Relaxed structures: TaNb2Mo3Al2

In TaNb2Mo3Al2, every Nb atom was replaced by Ti or Hf. Each began in the structure of TaNb2Mo3Al2, and the atoms and the lattice relaxed within its symmetry.

TaNb2Mo3Al2 (C2), relaxed in r2SCAN (our DFT code):
{"group": "C2", "cell": {"a": 7.133, "b": 7.154, "c": 5.084, "beta": 90.29}, "sites": [["Al", "4c", 0.2477, 0.0001, 0.2465], ["Mo", "2a", 0, 0.7484, 0], ["Mo", "4c", 0.1256, 0.125, 0.7474], ["Nb", "4c", 0.1263, 0.374, 0.248], ["Ta", "2b", 0, 0.7535, 0.5]]}

TaNb2Mo3Al2 (C2), relaxed in PBEsol (our DFT code):
{"group": "C2", "cell": {"a": 7.091, "b": 7.108, "c": 5.052, "beta": 90.22}, "sites": [["Al", "4c", 0.2477, 0.0001, 0.2462], ["Mo", "2a", 0, 0.7491, 0], ["Mo", "4c", 0.1253, 0.1248, 0.748], ["Nb", "4c", 0.1262, 0.3741, 0.2484], ["Ta", "2b", 0, 0.7529, 0.5]]}

TaNb2Mo3Al2 (C2), relaxed in N12 (VASP):
{"group": "C2", "cell": {"a": 7.098, "b": 7.107, "c": 5.042, "beta": 90.09}, "sites": [["Al", "4c", 0.2484, 0, 0.2473], ["Mo", "2a", 0, 0.7505, 0], ["Mo", "4c", 0.1248, 0.1246, 0.7493], ["Nb", "4c", 0.126, 0.3741, 0.2486], ["Ta", "2b", 0, 0.7521, 0.5]]}

TaNb2Mo3Al2 (C2), relaxed in r2SCAN+D3(BJ)-ATM (our DFT code):
{"group": "C2", "cell": {"a": 7.113, "b": 7.134, "c": 5.069, "beta": 90.3}, "sites": [["Al", "4c", 0.2476, 0.0001, 0.2465], ["Mo", "2a", 0, 0.7484, 0], ["Mo", "4c", 0.1256, 0.125, 0.7474], ["Nb", "4c", 0.1263, 0.374, 0.248], ["Ta", "2b", 0, 0.7534, 0.5]]}

TaNb2Mo3Al2 (C2), relaxed in HSE06 (our DFT code):
{"group": "C2", "cell": {"a": 7.112, "b": 7.13, "c": 5.066, "beta": 90.51}, "sites": [["Al", "4c", 0.2482, 0.0002, 0.2459], ["Mo", "2a", 0, 0.7466, 0], ["Mo", "4c", 0.1255, 0.1251, 0.747], ["Nb", "4c", 0.1262, 0.3734, 0.2472], ["Ta", "2b", 0, 0.756, 0.5]]}

TaTi2Mo3Al2 (C2), relaxed in PBEsol (our DFT code):
{"group": "C2", "cell": {"a": 7.009, "b": 7.045, "c": 5.044, "beta": 90.51}, "sites": [["Al", "4c", 0.2495, 0.0009, 0.2439], ["Mo", "2a", 0, 0.7494, 0], ["Mo", "4c", 0.1275, 0.1238, 0.7437], ["Ta", "2b", 0, 0.7602, 0.5], ["Ti", "4c", 0.1302, 0.3705, 0.2429]]}

TaTi2Mo3Al2 (C2), relaxed in N12 (VASP):
{"group": "C2", "cell": {"a": 7.007, "b": 7.076, "c": 5.021, "beta": 90.12}, "sites": [["Al", "4c", 0.2487, 0.501, 0.7538], ["Mo", "2a", 0, 0.7542, 0], ["Mo", "4c", 0.1267, 0.1265, 0.7469], ["Ta", "2b", 0, 0.758, 0.5], ["Ti", "4c", 0.1351, 0.3664, 0.2432]]}

TaTi2Mo3Al2 (C2), relaxed in r2SCAN+D3(BJ)-ATM (our DFT code):
{"group": "C2", "cell": {"a": 7.038, "b": 7.062, "c": 5.063, "beta": 90.58}, "sites": [["Al", "4c", 0.2492, 0.0011, 0.2443], ["Mo", "2a", 0, 0.748, 0], ["Mo", "4c", 0.1281, 0.1233, 0.7447], ["Ta", "2b", 0, 0.7618, 0.5], ["Ti", "4c", 0.1302, 0.3707, 0.2427]]}

TaTi2Mo3Al2 (C2), relaxed in HSE06 (our DFT code):
{"group": "C2", "cell": {"a": 7.026, "b": 7.054, "c": 5.083, "beta": 90.71}, "sites": [["Al", "4c", 0.2488, 0.0018, 0.2447], ["Mo", "2a", 0, 0.7466, 0], ["Mo", "4c", 0.1306, 0.1217, 0.7474], ["Ta", "2b", 0, 0.7658, 0.5], ["Ti", "4c", 0.1313, 0.3704, 0.24]]}

TaHf2Mo3Al2 (C2), relaxed in PBEsol (our DFT code):
{"group": "C2", "cell": {"a": 7.205, "b": 7.278, "c": 5.113, "beta": 90.32}, "sites": [["Al", "4c", 0.2418, 0.9998, 0.2449], ["Hf", "4c", 0.1298, 0.3706, 0.2446], ["Mo", "2a", 0, 0.7474, 0], ["Mo", "4c", 0.1294, 0.1266, 0.7414], ["Ta", "2b", 0, 0.7587, 0.5]]}

TaHf2Mo3Al2 (C2), relaxed in N12 (VASP):
{"group": "C2", "cell": {"a": 7.223, "b": 7.233, "c": 5.102, "beta": 90.1}, "sites": [["Al", "4c", 0.2446, 0.0001, 0.2467], ["Hf", "4c", 0.1275, 0.3727, 0.2479], ["Mo", "2a", 0, 0.7504, 0], ["Mo", "4c", 0.1256, 0.1242, 0.7486], ["Ta", "2b", 0, 0.7557, 0.5]]}

TaHf2Mo3Al2 (C2), relaxed in r2SCAN+D3(BJ)-ATM (our DFT code):
{"group": "C2", "cell": {"a": 7.25, "b": 7.29, "c": 5.131, "beta": 90.46}, "sites": [["Al", "4c", 0.2427, 0, 0.2446], ["Hf", "4c", 0.1296, 0.3707, 0.2455], ["Mo", "2a", 0, 0.7449, 0], ["Mo", "4c", 0.1292, 0.1254, 0.7438], ["Ta", "2b", 0, 0.7629, 0.5]]}

TaHf2Mo3Al2 (C2), relaxed in HSE06 (our DFT code):
{"group": "C2", "cell": {"a": 7.3, "b": 7.292, "c": 5.135, "beta": 90.76}, "sites": [["Al", "4c", 0.2429, 0.9999, 0.2422], ["Hf", "4c", 0.1298, 0.3691, 0.2482], ["Mo", "2a", 0, 0.7415, 0], ["Mo", "4c", 0.1304, 0.1238, 0.7522], ["Ta", "2b", 0, 0.7731, 0.5]]}

TaHf2Mo3Al2 (C2), held on the lattice of TaNb2Mo3Al2, relaxed in r2SCAN (our DFT code):
{"group": "C2", "cell": {"a": 7.134, "b": 7.154, "c": 5.083, "beta": 90.28}, "sites": [["Al", "4c", 0.2433, 0.9998, 0.2453], ["Hf", "4c", 0.1291, 0.3718, 0.245], ["Mo", "2a", 0, 0.7471, 0], ["Mo", "4c", 0.1289, 0.1252, 0.7426], ["Ta", "2b", 0, 0.7595, 0.5]]}

TaHf2Mo3Al2 (C2), held on the lattice of TaNb2Mo3Al2, relaxed in PBEsol (our DFT code):
{"group": "C2", "cell": {"a": 7.091, "b": 7.108, "c": 5.052, "beta": 90.23}, "sites": [["Al", "4c", 0.2431, 0.9996, 0.2451], ["Hf", "4c", 0.1288, 0.372, 0.2451], ["Mo", "2a", 0, 0.7481, 0], ["Mo", "4c", 0.1286, 0.1256, 0.7422], ["Ta", "2b", 0, 0.7576, 0.5]]}

TaHf2Mo3Al2 (C2), held on the lattice of TaNb2Mo3Al2, relaxed in N12 (VASP):
{"group": "C2", "cell": {"a": 7.098, "b": 7.107, "c": 5.041, "beta": 90.11}, "sites": [["Al", "4c", 0.2451, 0, 0.2466], ["Hf", "4c", 0.1273, 0.3731, 0.248], ["Mo", "2a", 0, 0.7504, 0], ["Mo", "4c", 0.1258, 0.124, 0.7487], ["Ta", "2b", 0, 0.7553, 0.5]]}

TaHf2Mo3Al2 (C2), held on the lattice of TaNb2Mo3Al2, relaxed in r2SCAN+D3(BJ)-ATM (our DFT code):
{"group": "C2", "cell": {"a": 7.112, "b": 7.134, "c": 5.07, "beta": 90.3}, "sites": [["Al", "4c", 0.2434, 0.9998, 0.2452], ["Hf", "4c", 0.129, 0.3719, 0.2451], ["Mo", "2a", 0, 0.7468, 0], ["Mo", "4c", 0.129, 0.1252, 0.7428], ["Ta", "2b", 0, 0.7595, 0.5]]}

TaHf2Mo3Al2 (C2), held on the lattice of TaNb2Mo3Al2, relaxed in HSE06 (our DFT code):
{"group": "C2", "cell": {"a": 7.111, "b": 7.132, "c": 5.064, "beta": 90.49}, "sites": [["Al", "4c", 0.2435, 0.0001, 0.2436], ["Hf", "4c", 0.1292, 0.3703, 0.2492], ["Mo", "2a", 0, 0.7426, 0], ["Mo", "4c", 0.1318, 0.1243, 0.7536], ["Ta", "2b", 0, 0.768, 0.5]]}
